Relaxed structures: Ge3SSeTe

In Ge3SSeTe, every Ge atom was replaced by Sn or Pb. Each began in the structure of Ge3SSeTe, and the atoms and the lattice relaxed within its symmetry.

Ge3SSeTe (P3m1), relaxed in PBEsol (VASP):
{"group": "P3m1", "cell": {"a": 3.957, "c": 9.889}, "sites": [["Ge", "1a", 0, 0, 0.3349], ["Ge", "1b", "1/3", "2/3", 0.9646], ["Ge", "1c", "2/3", "1/3", 0.6646], ["S", "1a", 0, 0, 0.8413], ["Se", "1b", "1/3", "2/3", 0.5239], ["Te", "1c", "2/3", "1/3", 0.1707]]}

Sn3SSeTe (P3m1), held on the lattice of Ge3SSeTe, relaxed in PBEsol (VASP):
{"group": "P3m1", "cell": {"a": 3.957, "c": 9.892}, "sites": [["S", "1a", 0, 0, 0.8253], ["Se", "1b", "1/3", "2/3", 0.5143], ["Sn", "1a", 0, 0, 0.3489], ["Sn", "1b", "1/3", "2/3", 0.9733], ["Sn", "1c", "2/3", "1/3", 0.6778], ["Te", "1c", "2/3", "1/3", 0.1604]]}

Sn3SSeTe (P3m1), held on the lattice of Ge3SSeTe, relaxed in LDA (GPAW):
{"group": "P3m1", "cell": {"a": 3.923, "c": 9.747}, "sites": [["S", "1a", 0, 0, 0.8252], ["Se", "1b", "1/3", "2/3", 0.5143], ["Sn", "1a", 0, 0, 0.3491], ["Sn", "1b", "1/3", "2/3", 0.9731], ["Sn", "1c", "2/3", "1/3", 0.6781], ["Te", "1c", "2/3", "1/3", 0.1603]]}
